Computed properties of Zr2AgAl (I4/mmm)

Zr2AgAl was modelled from Zr2ZnAl (I4/mmm) by replacing Zn by Ag.

How was it computed?
r2SCAN: meta-GGA DFT (our DFT code), gave the structure
PBEsol: plane-wave DFT (our DFT code), relaxed for itself

Computing times, on virtual CPUs of a shared AMD EPYC server
Method | k-points | One run
r2SCAN (our DFT code) | 12×12×12 | 48 s on 1 CPU
PBEsol (our DFT code) | 12×12×12 | 27 s on 1 CPU
SCAN (GPAW) | 12×12×12 | not given
TM (VASP) | 12×12×12 | not given
HSE06 (our DFT code) | 10×10×10 | 36 s on 8 CPUs
HSE12s (our DFT code) | 10×10×10 | 39 s on 8 CPUs
One run is the wall time to compute the 4-atom cell from scratch, at fixed geometry with those k-points, plus any analysis of its bands, orbitals and charges, which differs between methods.

The plasma energy is the unscreened one, from the bands' slopes on the Fermi surface, which was sampled on a fine grid of its own, and not on the k-mesh. It is not the plasmon's energy, which is shifted by transitions between bands. Among metals that have been measured, Drude fits to optical data mostly come within 10% of such values for simple and noble metals. They are up to about 40% lower for transition metals and their compounds, and lower still for strongly correlated ones. The mean over directions is a root mean square. The resistivity is only the part that phonons cause in a perfect, ordered crystal, by the Boltzmann equation with harmonic phonons and no thermal expansion. In tests, half of 74 compounds measured 1.1 to 2 times r2SCAN's value, or 1.2 to 2.1 times PBEsol's, in part from their defects. A quarter measured more, carbides often several times as much, and a few about a third less than was computed. The mean over directions is the inverse of the mean conductivity, and is near a polycrystal's value.

What does the calculation predict?
Property | r2SCAN | PBEsol
Formation energy (eV/atom) | −0.246 | −0.270
Volume per atom (Å³) | 19.58 | 18.94
Resistivity from phonons at 300 K (mean over directions), in μΩ cm | 28.3 | 26.8
Drude plasma energy (mean over directions), in eV | 4.62 | 5.11

It has no band gap in r2SCAN, and the states at the Fermi level are mainly Zr d. It has none in HSE06 or HSE12s either.

What is known of its stability?
At 0 K, r2SCAN finds no imaginary vibration in a supercell of 256 atoms, though PBEsol finds almost no stiffness against one strain.

Where are the atoms?
data_Zr2AgAl
_symmetry_space_group_name_H-M 'I4/mmm'
_symmetry_Int_Tables_number 139
_cell_length_a 4.386
_cell_length_b 4.386
_cell_length_c 8.142
_cell_angle_alpha 90
_cell_angle_beta 90
_cell_angle_gamma 90
loop_
_atom_site_label
_atom_site_fract_x
_atom_site_fract_y
_atom_site_fract_z
Al1 0 0 0.5
Ag1 0 0 0
Zr1 0 0.5 0.25